Relaxed structures: PbSe2

The amount of C in PbSe2 was varied, by putting it in place of one Se atom in cells of 24 and 6 atoms. In each cell the atoms and the lattice relaxed.

PbSe2 (I4/mcm), relaxed in vdW-DF3-opt1 (Quantum ESPRESSO):
{"group": "I4/mcm", "cell": {"a": 6.42, "c": 7.722}, "sites": [["Pb", "4a", 0, 0, 0.25], ["Se", "8h", 0.1324, 0.3676, 0]]}

PbSe2 (I4/mcm), relaxed in revPBE0 (our DFT code):
{"group": "I4/mcm", "cell": {"a": 6.487, "c": 7.9}, "sites": [["Pb", "4a", 0, 0, 0.25], ["Se", "8h", 0.1292, 0.3708, 0]]}

C substituting for Se in PbSe2 (I4/mcm), 6.25% C, spin-polarized, relaxed in r2SCAN (our DFT code):
{"group": "Imm2", "cell": {"a": 9.001, "b": 15.52, "c": 9.165}, "sites": [["C", "2a", 0, 0, 0.6412], ["Pb", "8e", 0.2249, 0.1148, 0.7348], ["Pb", "8e", 0.2476, 0.3703, 0.7417], ["Se", "2a", 0, 0, 0.4397], ["Se", "2b", 0, 0.5, 0.359], ["Se", "2b", 0, 0.5, 0.6186], ["Se", "4c", 0.1309, 0, 0.0145], ["Se", "4c", 0.1331, 0.5, 0.9905], ["Se", "4d", 0, 0.2519, 0.8743], ["Se", "4d", 0, 0.2576, 0.1331], ["Se", "8e", 0.1318, 0.2523, 0.5027]]}

C substituting for Se in PbSe2 (I4/mcm), 6.25% C, spin-polarized, relaxed in PBEsol (our DFT code) (doubtful):
{"group": "Imm2", "cell": {"a": 8.755, "b": 15.391, "c": 9.025}, "sites": [["C", "2a", 0, 0, 0.645], ["Pb", "8e", 0.2186, 0.1127, 0.7346], ["Pb", "8e", 0.2459, 0.1286, 0.2475], ["Se", "2a", 0, 0, 0.4363], ["Se", "2b", 0, 0.5, 0.3531], ["Se", "2b", 0, 0.5, 0.6173], ["Se", "4c", 0.1353, 0, 0.0136], ["Se", "4c", 0.1373, 0.5, 0.9873], ["Se", "4d", 0, 0.2535, 0.8724], ["Se", "4d", 0, 0.2605, 0.1356], ["Se", "8e", 0.1357, 0.254, 0.5006]]}

C substituting for Se in PbSe2 (I4/mcm), 6.25% C, spin-polarized, relaxed in r2SCAN+rVV10 (our DFT code):
{"group": "Imm2", "cell": {"a": 8.944, "b": 15.369, "c": 9.108}, "sites": [["C", "2a", 0, 0, 0.6405], ["Pb", "8e", 0.2255, 0.1156, 0.736], ["Pb", "8e", 0.2497, 0.3712, 0.7442], ["Se", "2a", 0, 0, 0.4371], ["Se", "2b", 0, 0.5, 0.3585], ["Se", "2b", 0, 0.5, 0.6197], ["Se", "4c", 0.1317, 0, 0.0124], ["Se", "4c", 0.1338, 0.5, 0.9905], ["Se", "4d", 0, 0.2531, 0.8733], ["Se", "4d", 0, 0.259, 0.1335], ["Se", "8e", 0.1326, 0.2539, 0.5009]]}

C substituting for Se in PbSe2 (I4/mcm), 6.25% C, spin-polarized, relaxed in LDA (CP2K) (doubtful):
{"group": "Imm2", "cell": {"a": 8.67, "b": 15.179, "c": 8.939}, "sites": [["C", "2a", 0, 0, 0.6471], ["Pb", "8e", 0.216, 0.1118, 0.7332], ["Pb", "8e", 0.2466, 0.129, 0.246], ["Se", "2a", 0, 0, 0.4359], ["Se", "2b", 0, 0.5, 0.3496], ["Se", "2b", 0, 0.5, 0.6165], ["Se", "4c", 0.1368, 0, 0.0165], ["Se", "4c", 0.1396, 0.5, 0.9854], ["Se", "4d", 0, 0.2524, 0.8725], ["Se", "4d", 0, 0.2596, 0.1384], ["Se", "8e", 0.1371, 0.2529, 0.5022]]}

C substituting for Se in PbSe2 (I4/mcm), 25% C, relaxed in r2SCAN (our DFT code):
6
Lattice="-3.0953 3.1624 4.1815 3.1624 -3.0953 4.1815 3.0881 3.0881 -4.1325" pbc="T T T"
Pb 2.789 3.079 -2.469
Se 0.806 2.29 -0.034
C 3.874 0.79 0.834
Pb 3.068 2.867 1.712
Se 2.279 0.884 4.147
Se -0.41 2.763 4.394

C substituting for Se in PbSe2 (I4/mcm), 25% C, relaxed in PBEsol (our DFT code):
6
Lattice="-3.0458 3.0134 3.9541 3.0134 -3.0458 3.9541 3.1424 3.1424 -3.982" pbc="T T T"
Pb 2.846 3.163 -2.318
Se 0.853 2.246 -0.075
C 3.819 0.832 0.553
Pb 3.104 2.872 1.636
Se 2.187 0.88 3.879
Se -0.479 2.593 4.145

C substituting for Se in PbSe2 (I4/mcm), 25% C, relaxed in AM05 (Quantum ESPRESSO):
6
Lattice="-3.0464 3.0779 4.1273 3.0779 -3.0464 4.1273 3.086 3.086 -4.1052" pbc="T T T"
Pb 2.806 3.074 -2.439
Se 0.824 2.237 -0.061
C 3.833 0.814 0.771
Pb 3.046 2.865 1.688
Se 2.209 0.883 4.067
Se -0.426 2.68 4.341

C substituting for Se in PbSe2 (I4/mcm), 25% C, relaxed in vdW-DF3-opt1 (Quantum ESPRESSO):
6
Lattice="-3.0698 3.0568 3.9649 3.0568 -3.0698 3.9649 3.1388 3.1388 -3.9784" pbc="T T T"
Pb 2.853 3.133 -2.308
Se 0.837 2.25 -0.067
C 3.854 0.834 0.618
Pb 3.083 2.89 1.656
Se 2.2 0.874 3.898
Se -0.456 2.651 4.103

C substituting for Se in PbSe2 (I4/mcm), 25% C, relaxed in r2SCAN+rVV10 (our DFT code):
6
Lattice="-3.0915 3.1021 4.0342 3.1021 -3.0915 4.0342 3.1189 3.1189 -4.0292" pbc="T T T"
Pb 2.824 3.114 -2.373
Se 0.814 2.275 -0.054
C 3.857 0.804 0.705
Pb 3.076 2.873 1.662
Se 2.237 0.863 3.98
Se -0.446 2.694 4.193
